Pt2NiAg2Cu7 (Pmm2)

The starting structure is that of PtCu3 (Pm-3m), with 2/9 of the Cu replaced by Ag and 1/3 of the Pt replaced by Ni in one ordered arrangement.

LDA: plane-wave DFT, gave the structure
SevenNet-l3i5: machine-learned potential, relaxed for itself

Computing times, on virtual CPUs of a shared Intel Xeon (Granite Rapids) server
Method | k-points | One run
LDA | 9×9×3 | 5.9 min on 1 CPU
r2SCAN | 9×9×3 | 6.8 min on 1 CPU
SevenNet-l3i5 | n/a | 1.3 s on 1 CPU
One run is the wall time to compute the 12-atom cell from scratch, at fixed geometry with those k-points, plus any analysis of its bands, orbitals and charges, which differs between methods.

The density of states is a broadened average over interpolated bands, and can be 20% or more from the value at the Fermi level itself. The properties listed below are for a state with no moment on Ni. The k-mesh alone can make changes of about 3% in the density of states, so its trend here is hardly resolved.

Property | Method and value
Formation energy (eV/atom) | LDA gives −0.009, SevenNet-l3i5 gives −0.044
Volume per atom (Å³) | LDA gives 12.39, SevenNet-l3i5 gives 13.51
Bulk modulus (GPa) | SevenNet-l3i5 gives 158
Density of states within 0.4 eV of E_F (states/eV per atom) | LDA gives 0.46

It has no band gap in LDA.

At 0 K, SevenNet-l3i5 finds no imaginary vibration in a supercell of 48 atoms.

The crystal is orthorhombic (Pmm2). Its primitive cell in POSCAR format:
Pt2NiAg2Cu7
1.0
-3.6468 0 0
0 -3.6856 0
0 0 11.0618
Ni Cu Ag Pt
1 7 2 2
Direct
0 0 0.3211
0 0.5 0.1612
0.5 0.5 0.0006
0.5 0 0.1619
0.5 0 0.5015
0 0.5 0.8384
0.5 0.5 0.6768
0.5 0 0.8385
0 0.5 0.4988
0.5 0.5 0.3232
0 0 0.0001
0 0 0.6779